Relaxed structures: ZrSeTe

The amount of Br in ZrSeTe was varied, by putting it in place of one Te atom in cells of 48, 24 and 12 atoms. In each cell the atoms and the lattice relaxed.

ZrSeTe (P21/m), relaxed in rVV10 (our DFT code):
{"group": "P2_1/m", "cell": {"a": 6.594, "b": 3.921, "c": 6.785, "beta": 91.88}, "sites": [["Se", "2e", 0.2403, 0.75, 0.0918], ["Te", "2e", 0.2755, 0.25, 0.5923], ["Zr", "2e", 0.0059, 0.25, 0.2403]]}

ZrSeTe (P21/m), relaxed in LDA (Quantum ESPRESSO):
{"group": "P2_1/m", "cell": {"a": 6.323, "b": 3.776, "c": 6.523, "beta": 91.76}, "sites": [["Se", "2e", 0.2496, 0.75, 0.0936], ["Te", "2e", 0.2859, 0.25, 0.5904], ["Zr", "2e", 0.0026, 0.25, 0.2393]]}

ZrSeTe (P21/m), relaxed in BEEF-vdW (VASP):
{"group": "P2_1/m", "cell": {"a": 6.769, "b": 3.906, "c": 6.947, "beta": 92.17}, "sites": [["Se", "2e", 0.0939, 0.25, 0.2251], ["Te", "2e", 0.4076, 0.25, 0.7374], ["Zr", "2e", 0.241, 0.75, 0.0044]]}

ZrSeTe (P21/m), relaxed in r2SCAN+D3(BJ)+SOC (our DFT code):
{"group": "P2_1/m", "cell": {"a": 6.591, "b": 3.887, "c": 6.728, "beta": 91.75}, "sites": [["Se", "2e", 0.2348, 0.75, 0.0913], ["Te", "2e", 0.2712, 0.25, 0.5914], ["Zr", "2e", 0.0051, 0.25, 0.2405]]}

ZrSeTe (P21/m), relaxed in HSE06+D3(BJ) (VASP) (doubtful: the k-mesh, or the interpolation on it, may be too coarse):
{"group": "P2_1/m", "cell": {"a": 6.307, "b": 3.848, "c": 6.569, "beta": 91.7}, "sites": [["Se", "2e", 0.247, 0.75, 0.0926], ["Te", "2e", 0.2821, 0.25, 0.5941], ["Zr", "2e", 0.0064, 0.25, 0.2417]]}

Br substituting for Te in ZrSeTe (P21/m), 6.25% Br, relaxed in r2SCAN+D3(BJ) (our DFT code):
48
Lattice="6.439 7.7673 6.6699 -6.439 7.7673 -6.6699 -6.9836 7.7673 6.4851" pbc="T T T"
Se -5.881 8.763 -5.11
Te -10.597 12.624 -1.927
Te -3.895 4.851 -1.829
Te -3.898 8.745 -1.84
Te -3.898 12.616 -1.84
Se -7.256 10.68 -1.643
Zr -1.597 8.745 -0.057
Zr -8.329 12.594 -0.129
Zr -1.597 12.615 -0.057
Zr -11.806 14.575 -0.135
Zr -1.648 4.873 -0.031
Zr -5.068 6.819 -0.019
Zr -5.086 10.68 -0.014
Zr -5.068 14.541 -0.019
Se -6.16 8.739 1.483
Se -6.16 12.621 1.483
Se -6.195 16.496 1.475
Se 0.558 4.83 1.56
Se 0.55 8.735 1.559
Se 0.55 12.625 1.559
Te -9.521 14.584 1.66
Te -2.813 6.802 1.772
Te -2.802 10.68 1.757
Te -2.813 14.558 1.772
Te -4.158 8.749 4.746
Te -4.158 12.611 4.746
Te -4.158 16.503 4.743
Te 2.544 8.742 4.841
Se -7.549 10.68 4.921
Se -7.533 14.555 4.934
Se -7.529 18.447 4.91
Se -0.806 6.786 5.009
Se -0.839 10.68 5.043
Se -0.806 14.574 5.009
Zr -1.842 8.653 6.484
Zr -5.471 10.68 6.483
Zr -1.842 12.707 6.484
Zr -5.368 14.553 6.535
Zr -1.89 16.533 6.541
Zr -5.371 18.447 6.536
Zr 4.791 8.72 6.639
Zr 1.321 10.68 6.649
Br -3.089 10.68 8.099
Se 0.244 12.632 8.144
Te -3.082 14.544 8.33
Te -3.096 18.447 8.349
Te 3.604 10.68 8.433
Se -1.094 14.572 11.604

Br substituting for Te in ZrSeTe (P21/m), 6.25% Br, relaxed in rVV10 (our DFT code):
48
Lattice="6.4928 7.8372 6.6696 -6.4928 7.8372 -6.6696 -7.0469 7.8372 6.4895" pbc="T T T"
Se -5.934 8.838 -5.07
Te -10.693 12.74 -1.952
Te -3.933 4.894 -1.856
Te -3.936 8.826 -1.872
Te -3.936 12.726 -1.872
Se -7.319 10.776 -1.678
Zr -1.605 8.825 -0.069
Zr -8.4 12.706 -0.133
Zr -1.605 12.727 -0.069
Zr -11.911 14.71 -0.124
Zr -1.667 4.92 -0.036
Zr -5.111 6.887 -0.014
Zr -5.131 10.776 -0.008
Zr -5.111 14.665 -0.014
Se -6.213 8.819 1.521
Se -6.213 12.733 1.521
Se -6.248 16.641 1.515
Se 0.558 4.877 1.599
Se 0.552 8.816 1.592
Se 0.552 12.736 1.592
Te -9.601 14.711 1.693
Te -2.833 6.867 1.799
Te -2.821 10.776 1.781
Te -2.833 14.686 1.799
Te -4.199 8.831 4.729
Te -4.199 12.721 4.729
Te -4.2 16.649 4.717
Te 2.56 8.821 4.813
Se -7.618 10.776 4.893
Se -7.598 14.685 4.9
Se -7.593 18.613 4.87
Se -0.814 6.847 4.976
Se -0.848 10.776 5.014
Se -0.814 14.705 4.976
Zr -1.854 8.728 6.487
Zr -5.533 10.776 6.5
Zr -1.854 12.825 6.487
Zr -5.418 14.68 6.546
Zr -1.908 16.684 6.536
Zr -5.42 18.613 6.544
Zr 4.826 8.795 6.633
Zr 1.324 10.776 6.661
Br -3.116 10.776 8.133
Se 0.245 12.749 8.185
Te -3.108 14.679 8.363
Te -3.123 18.613 8.379
Te 3.635 10.776 8.462
Se -1.106 14.704 11.57

Br substituting for Te in ZrSeTe (P21/m), 6.25% Br, relaxed in BEEF-vdW (VASP):
48
Lattice="6.4508 7.8235 7.0033 -6.4508 7.8235 -7.0033 -7.052 7.8235 6.8629" pbc="T T T"
Se -5.878 8.828 -5.442
Te -10.657 12.712 -1.928
Te -3.921 4.889 -1.848
Te -3.922 8.806 -1.849
Te -3.922 12.708 -1.849
Se -7.308 10.757 -1.626
Zr -8.383 12.68 -0.096
Zr -11.873 14.684 -0.11
Zr -1.674 4.913 -0.02
Zr -5.09 6.876 0.007
Zr -1.603 8.81 -0.038
Zr -5.105 10.757 0.01
Zr -1.603 12.705 -0.038
Zr -5.09 14.638 0.007
Se -6.183 8.804 1.524
Se -6.183 12.711 1.524
Se -6.222 16.612 1.506
Se 0.573 4.863 1.562
Se 0.574 8.796 1.571
Se 0.574 12.719 1.571
Te -9.576 14.688 1.72
Te -2.826 6.849 1.826
Te -2.814 10.757 1.812
Te -2.826 14.665 1.826
Te -4.213 8.809 5.071
Te -4.213 12.706 5.071
Te -4.206 16.626 5.076
Te 2.53 8.802 5.155
Se -0.843 6.825 5.348
Se -7.651 10.757 5.279
Se -7.624 14.664 5.302
Se -0.843 14.69 5.348
Se -7.614 18.581 5.283
Se -0.882 10.757 5.384
Zr -1.874 8.699 6.836
Zr -5.554 10.757 6.834
Zr -1.874 12.816 6.836
Zr -5.422 14.654 6.894
Zr -1.932 16.659 6.907
Zr -5.423 18.581 6.907
Zr 4.777 8.778 6.984
Zr 1.299 10.757 6.995
Br -3.135 10.757 8.467
Se 0.229 12.726 8.51
Te -3.126 14.65 8.723
Te 3.594 10.757 8.812
Te -3.139 18.581 8.755
Se -1.173 14.674 12.306

Br substituting for Te in ZrSeTe (P21/m), 6.25% Br, relaxed in HSE06+D3(BJ) (VASP) (doubtful: the k-mesh, or the interpolation on it, may be too coarse):
48
Lattice="6.3188 7.5587 6.4065 -6.3188 7.5587 -6.4065 -6.7645 7.5587 6.1432" pbc="T T T"
Se -5.814 8.526 -4.797
Te -10.331 12.29 -1.992
Te -3.791 4.72 -1.859
Te -3.797 8.512 -1.866
Te -3.797 12.275 -1.866
Se -7.058 10.393 -1.743
Zr -8.113 12.249 -0.197
Zr -11.488 14.186 -0.183
Zr -1.598 4.752 -0.061
Zr -1.551 8.495 -0.081
Zr -1.551 12.292 -0.081
Zr -4.962 6.637 -0.045
Zr -4.946 10.393 -0.035
Zr -4.962 14.149 -0.045
Se -6.035 8.502 1.489
Se -6.035 12.284 1.489
Se -6.067 16.054 1.479
Se 0.505 4.702 1.61
Se 0.5 8.503 1.608
Se 0.5 12.283 1.608
Te -9.303 14.181 1.601
Te -2.758 10.393 1.731
Te -2.727 6.62 1.758
Te -2.727 14.167 1.758
Te -4.005 8.515 4.425
Te -4.005 12.271 4.425
Te -4.012 16.055 4.415
Te 2.528 8.508 4.547
Se -7.266 10.393 4.544
Se -7.281 14.165 4.531
Se -7.248 17.952 4.534
Se -0.707 6.613 4.675
Se -0.762 10.393 4.686
Se -0.707 14.173 4.675
Zr -1.754 8.448 6.182
Zr -5.29 10.393 6.178
Zr -1.754 12.338 6.182
Zr -5.17 14.159 6.223
Zr -1.794 16.096 6.209
Zr -5.205 17.952 6.219
Zr 4.72 8.476 6.345
Zr 1.353 10.393 6.358
Br -2.954 10.393 7.805
Se 0.251 12.291 7.885
Te -2.984 14.164 8.008
Te -2.96 17.952 8.031
Te 3.53 10.393 8.141
Se -0.963 14.18 10.938

Br substituting for Te in ZrSeTe (P21/m), 12.5% Br, relaxed in r2SCAN+D3(BJ) (our DFT code):
24
Lattice="-6.4315 0 -6.6831 6.9509 0 -6.4732 0.2597 -7.7448 -6.5782" pbc="T T T"
Se 1.339 -6.747 -18.156
Te -3.355 -6.773 -14.996
Te 3.335 -6.763 -14.888
Se -0.041 -4.84 -14.703
Zr -1.031 -6.854 -13.246
Zr -1.031 -2.827 -13.246
Zr 5.567 -6.767 -13.072
Zr 2.106 -4.84 -13.071
Se 1.035 -6.791 -11.571
Br -2.285 -4.84 -11.634
Se 1.035 -2.89 -11.571
Te 4.384 -4.84 -11.265
Te -3.615 -2.918 -8.415
Te 3.076 -2.908 -8.313
Se -0.299 -4.84 -8.159
Se -0.272 -0.981 -8.148
Zr 1.775 -4.84 -6.571
Zr -1.384 -2.914 -6.599
Zr -4.792 -0.941 -6.61
Zr 1.899 -0.995 -6.505
Se 0.819 -2.934 -5
Te -2.537 -0.947 -4.805
Te 4.154 -0.989 -4.7
Se -0.532 -0.955 -1.57

Br substituting for Te in ZrSeTe (P21/m), 12.5% Br, relaxed in rVV10 (our DFT code):
24
Lattice="-6.4911 0 -6.6825 7.0146 0 -6.472 0.2617 -7.8171 -6.5773" pbc="T T T"
Se 1.346 -6.813 -18.117
Te -3.39 -6.834 -15.015
Te 3.362 -6.824 -14.917
Se -0.04 -4.886 -14.736
Zr -1.031 -6.921 -13.247
Zr -1.031 -2.851 -13.247
Zr 5.612 -6.831 -13.08
Zr 2.123 -4.886 -13.063
Br -2.306 -4.886 -11.607
Se 1.044 -6.854 -11.532
Se 1.044 -2.917 -11.532
Te -2.296 -0.996 -11.354
Te 4.427 -4.886 -11.239
Te -3.652 -2.948 -8.445
Te 3.101 -2.937 -8.333
Se -0.302 -4.886 -8.196
Se -0.271 -0.989 -8.184
Zr 1.776 -4.886 -6.562
Zr -1.402 -2.94 -6.608
Zr -4.835 -0.944 -6.605
Zr 1.918 -1.01 -6.5
Se 0.823 -2.958 -4.962
Te -2.557 -0.959 -4.777
Se -0.533 -0.965 -1.607

Br substituting for Te in ZrSeTe (P21/m), 12.5% Br, relaxed in BEEF-vdW (VASP):
24
Lattice="-6.4556 0 -7.0418 7.01 0 -6.8525 0.2772 -7.8041 -6.9471" pbc="T T T"
Se 1.404 -6.795 -19.25
Te -3.344 -6.825 -15.764
Te 3.39 -6.818 -15.659
Se -0.017 -4.878 -15.454
Zr -0.991 -6.921 -13.984
Zr -0.991 -2.834 -13.984
Zr 5.615 -6.817 -13.807
Zr 2.152 -4.878 -13.813
Br -2.265 -4.878 -12.358
Se 1.088 -6.849 -12.297
Se 1.088 -2.906 -12.297
Te 4.436 -4.878 -11.964
Te -3.62 -2.937 -8.806
Te 3.112 -2.93 -8.722
Se -0.309 -4.878 -8.539
Se -0.266 -0.999 -8.532
Zr 1.783 -4.878 -6.953
Zr -1.394 -2.938 -6.954
Zr -4.796 -0.934 -6.972
Zr 1.937 -1.017 -6.878
Se 0.85 -2.96 -5.356
Te -2.535 -0.954 -5.131
Te 4.198 -0.997 -5.036
Se -0.543 -0.952 -1.584

Br substituting for Te in ZrSeTe (P21/m), 12.5% Br, relaxed in HSE06+D3(BJ) (VASP) (doubtful: differences from other cells or methods may come from unequal k-meshes, smearings or other settings):
24
Lattice="-6.3151 0 -6.4029 6.7744 0 -6.1531 0.2296 -7.5725 -6.278" pbc="T T T"
Se 1.218 -6.604 -17.226
Te -3.335 -6.62 -14.399
Te 3.206 -6.611 -14.281
Se -0.075 -4.733 -14.131
Zr -1.065 -6.695 -12.645
Zr -1.065 -2.771 -12.645
Zr 5.404 -6.617 -12.479
Zr 2.014 -4.733 -12.46
Br -2.282 -4.733 -11.029
Se 0.95 -6.638 -10.941
Se 0.95 -2.828 -10.941
Te -2.279 -0.958 -10.796
Te 4.245 -4.733 -10.665
Te -3.568 -2.854 -8.128
Te 2.98 -2.846 -7.996
Se -0.287 -4.733 -7.891
Se -0.276 -0.951 -7.881
Zr -1.37 -2.849 -6.326
Zr -4.714 -0.924 -6.322
Zr 1.727 -4.733 -6.24
Zr 1.83 -0.97 -6.197
Se 0.759 -2.862 -4.67
Te -2.509 -0.935 -4.518
Se -0.505 -0.942 -1.603

Br substituting for Te in ZrSeTe (P21/m), 25% Br, relaxed in r2SCAN+D3(BJ) (our DFT code):
12
Lattice="-0.2428 3.8506 6.5606 -0.2428 -3.8506 6.5606 6.6503 -3.8506 0.1205" pbc="T T T"
Te 2.56 -2.89 4.836
Te 2.56 0.964 4.836
Se 5.876 -4.813 5.082
Se 5.86 -0.963 5.132
Zr 4.829 -6.703 6.625
Zr 4.829 -2.924 6.625
Zr 1.322 -0.963 6.607
Zr 1.349 2.888 6.648
Se 0.281 -2.867 8.169
Se 0.281 0.942 8.169
Br 3.617 -0.963 8.267
Te 3.625 -4.813 8.454

Br substituting for Te in ZrSeTe (P21/m), 25% Br, relaxed in rVV10 (our DFT code):
12
Lattice="-0.2449 3.8879 6.5542 -0.2449 -3.8879 6.5542 6.7161 -3.8879 0.1206" pbc="T T T"
Te 2.583 -2.92 4.804
Te 2.583 0.977 4.804
Se 5.937 -4.86 5.039
Se 5.921 -0.972 5.092
Zr 4.88 -6.766 6.614
Zr 4.88 -2.953 6.614
Zr 1.334 -0.972 6.604
Zr 1.358 2.916 6.649
Se 0.282 -2.895 8.198
Se 0.282 0.951 8.198
Br 3.654 -0.972 8.286
Te 3.664 -4.86 8.472

Br substituting for Te in ZrSeTe (P21/m), 25% Br, relaxed in LDA (Quantum ESPRESSO):
12
Lattice="-0.2388 3.7427 6.3447 -0.2388 -3.7427 6.3447 6.465 -3.7427 0.1137" pbc="T T T"
Te 2.486 -2.811 4.596
Te 2.486 0.94 4.596
Se 5.709 -4.678 4.848
Se 5.695 -0.936 4.876
Zr 4.69 -6.528 6.412
Zr 4.69 -2.828 6.412
Zr 1.293 -0.936 6.391
Zr 1.306 2.807 6.431
Se 0.272 -2.786 7.977
Br 3.512 -0.936 8.05
Se 0.272 0.914 7.977
Te 3.515 -4.678 8.254

Br substituting for Te in ZrSeTe (P21/m), 25% Br, relaxed in BEEF-vdW (VASP):
12
Lattice="-0.2605 3.8804 6.9634 -0.2605 -3.8804 6.9634 6.6958 -3.8804 0.1116" pbc="T T T"
Te 2.564 -2.909 5.203
Te 2.564 0.969 5.203
Se 5.892 -4.851 5.459
Se 5.874 -0.97 5.517
Zr 4.845 -6.747 7.028
Zr 4.845 -2.955 7.028
Zr 1.31 -0.97 7.008
Zr 1.347 2.91 7.036
Se 0.276 -2.89 8.584
Se 0.276 0.95 8.584
Br 3.625 -0.97 8.692
Te 3.629 -4.851 8.888

Br substituting for Te in ZrSeTe (P21/m), 25% Br, relaxed in r2SCAN+D3(BJ)+SOC (our DFT code):
12
Lattice="-0.2442 3.8502 6.5637 -0.2442 -3.8502 6.5637 6.6475 -3.8502 0.119" pbc="T T T"
Te 2.557 -2.89 4.837
Te 2.557 0.964 4.837
Se 5.871 -4.813 5.084
Se 5.855 -0.963 5.133
Zr 4.826 -6.703 6.627
Zr 4.826 -2.923 6.627
Zr 1.32 -0.963 6.611
Zr 1.347 2.888 6.651
Se 0.28 -2.867 8.172
Se 0.28 0.942 8.172
Br 3.614 -0.963 8.271
Te 3.622 -4.813 8.457

Br substituting for Te in ZrSeTe (P21/m), 25% Br, relaxed in HSE06+D3(BJ) (VASP) (doubtful: differences from other cells or methods may come from unequal k-meshes, smearings or other settings):
12
Lattice="-0.226 3.7671 6.268 -0.226 -3.7671 6.268 6.5158 -3.7671 0.1272" pbc="T T T"
Zr 1.563 -0.942 0.1
Te 2.512 -2.829 4.552
Te 2.512 0.945 4.552
Se 5.786 -4.709 4.775
Se 5.768 -0.942 4.813
Zr 4.74 -6.566 6.33
Zr 4.74 -2.852 6.33
Zr 1.318 -0.942 6.323
Se 0.273 -2.803 7.899
Se 0.273 0.919 7.899
Br 3.56 -0.942 7.977
Te 3.564 -4.709 8.161
